Relaxed structures: PdS2

In PdS2, a fraction x of the Pd atoms was replaced by Pt. Every composition used one cell of 12 atoms with 4 of these sites, and the atoms and the lattice relaxed.

PdS2 (P-3m1), relaxed in SCAN+rVV10 (VASP):
{"group": "P-3m1", "cell": {"a": 3.545, "c": 4.881}, "sites": [["Pd", "1b", 0, 0, 0.5], ["S", "2d", "1/3", "2/3", 0.751]]}

Pd3PtS8 (P-3m1), relaxed in r2SCAN+D3(BJ) (our DFT code):
{"group": "P-3m1", "cell": {"a": 7.103, "c": 4.881}, "sites": [["Pd", "3f", 0, 0.5, 0.5], ["Pt", "1b", 0, 0, 0.5], ["S", "2d", "1/3", "2/3", 0.2501], ["S", "6i", 0.1658, 0.3317, 0.7522]]}

Pd3PtS8 (P-3m1), relaxed in rVV10 (our DFT code):
{"group": "P-3m1", "cell": {"a": 7.26, "c": 4.852}, "sites": [["Pd", "3f", 0, 0.5, 0.5], ["Pt", "1b", 0, 0, 0.5], ["S", "2d", "1/3", "2/3", 0.754], ["S", "6i", 0.1654, 0.3309, 0.2418]]}

Pd3PtS8 (P-3m1), relaxed in SCAN+rVV10 (VASP):
{"group": "P-3m1", "cell": {"a": 7.056, "c": 5.122}, "sites": [["Pd", "3f", 0, 0.5, 0.5], ["Pt", "1b", 0, 0, 0.5], ["S", "2d", "1/3", "2/3", 0.2599], ["S", "6i", 0.1655, 0.3311, 0.7403]]}

PdPtS4 (P2/m), relaxed in r2SCAN+D3(BJ) (our DFT code):
{"group": "P2/m", "cell": {"a": 5.005, "b": 3.546, "c": 6.143, "beta": 90.09}, "sites": [["Pd", "1e", 0.5, 0.5, 0], ["Pt", "1g", 0.5, 0, 0.5], ["S", "2m", 0.2549, 0, 0.1674], ["S", "2n", 0.2541, 0.5, 0.665]]}

PdPtS4 (P2/m), relaxed in rVV10 (our DFT code):
{"group": "P2/m", "cell": {"a": 4.927, "b": 3.624, "c": 6.285, "beta": 90.1}, "sites": [["Pd", "1e", 0.5, 0.5, 0], ["Pt", "1g", 0.5, 0, 0.5], ["S", "2m", 0.2482, 0, 0.168], ["S", "2n", 0.2459, 0.5, 0.664]]}

PdPtS4 (P2/m), relaxed in SCAN+rVV10 (VASP):
{"group": "P2/m", "cell": {"a": 5.114, "b": 3.53, "c": 6.115, "beta": 90.03}, "sites": [["Pd", "1e", 0.5, 0.5, 0], ["Pt", "1g", 0.5, 0, 0.5], ["S", "2m", 0.2603, 0, 0.1687], ["S", "2n", 0.2606, 0.5, 0.6643]]}

PdPt3S8 (P-3m1), relaxed in r2SCAN+D3(BJ) (our DFT code):
{"group": "P-3m1", "cell": {"a": 7.097, "c": 5.061}, "sites": [["Pd", "1b", 0, 0, 0.5], ["Pt", "3f", 0, 0.5, 0.5], ["S", "2d", "1/3", "2/3", 0.2576], ["S", "6i", 0.1672, 0.3344, 0.7422]]}

PdPt3S8 (P-3m1), relaxed in rVV10 (our DFT code):
{"group": "P-3m1", "cell": {"a": 7.248, "c": 4.999}, "sites": [["Pd", "1b", 0, 0, 0.5], ["Pt", "3f", 0, 0.5, 0.5], ["S", "2d", "1/3", "2/3", 0.7494], ["S", "6i", 0.1674, 0.3348, 0.2511]]}

PdPt3S8 (P-3m1), relaxed in SCAN+rVV10 (VASP):
{"group": "P-3m1", "cell": {"a": 7.057, "c": 5.207}, "sites": [["Pd", "1b", 0, 0, 0.5], ["Pt", "3f", 0, 0.5, 0.5], ["S", "2d", "1/3", "2/3", 0.2667], ["S", "6i", 0.1676, 0.3352, 0.7346]]}
